CsRb2ReO4 (I-4)

The starting structure is a calculated one from the Alexandria database (agm004764470).

The geometry is from HSE06 (VASP, 520 eV cutoff) under symmetry constraints. Single-point runs followed with G0W0@r2SCAN (VASP) and PBEsol+SOC (VASP). Values from r2SCAN (VASP) follow a separate relaxation.

Computing times, on virtual CPUs of a shared Intel Xeon server
Method | k-points | One run
HSE06 (VASP) | 3×3×3 | 4.8 min on 12 CPUs
r2SCAN (VASP) | 5×5×5 | 3.7 min on 1 CPU
PBEsol+SOC (VASP) | 5×5×5 | 7.4 min on 2 CPUs
mBJ (VASP) | 5×5×5 | 21 min on 1 CPU
r2SCAN-L (VASP) | 5×5×5 | 2.3 min on 4 CPUs
G0W0@r2SCAN (VASP) | 4×4×4 | 22 min on 16 CPUs
evGW0@r2SCAN (VASP) | 2×2×2 | 5.9 min on 8 CPUs
One run is the wall time to compute the 8-atom cell from scratch, at fixed geometry with those k-points, plus any analysis of its bands, orbitals and charges, which differs between methods. Semilocal runs correct the energies, forces and stresses of HSE06 (VASP) for a coarse k-mesh, and a single run's time leaves them out.

The G0W0@r2SCAN gap is rough, as its basis and k-mesh aren't fully converged. The HSE06 k-mesh is coarse, which can put its gap about 0.05 eV off.

The crystal is tetragonal, I-4 (No. 82), with a = 6.534 Å, c = 8.504 Å. Its sites are O 8g (0.202, 0.320, 0.198); Rb 2b (0, 0, 1/2), 2d (1/2, 0, 1/4); Cs 2a (0, 0, 0); Re 2c (0, 1/2, 1/4). Cs has 4 O at 2.99 Å; Rb has 4 O at 2.83 to 2.89 Å; Re has 4 O at 1.82 Å.

Property | Method and value
Band gap (eV) | HSE06 gives 3.21, G0W0@r2SCAN gives 4.42, r2SCAN gives 2.36, PBEsol+SOC gives 1.82
Formation energy (eV/atom) | HSE06 gives −1.593, r2SCAN gives −1.784
Volume per atom (Å³) | HSE06 gives 22.69, r2SCAN gives 22.10
Harmonic-mean hole mass (m_e) | r2SCAN gives 4.00

In HSE06 the gap is indirect. The self-consistent evGW0@r2SCAN in the program VASP gives a band gap of 4.76 eV. LDA in the program Quantum ESPRESSO disagrees on the volume per atom, giving 20.15 Å³. The hybrid HSEsol in the program VASP has no result, as it failed a test of convergence.

At 0 K, PBEsol in the program VASP finds no imaginary vibration at the zone centre, though the machine-learned potential PET-OMat-S finds almost no stiffness against one strain.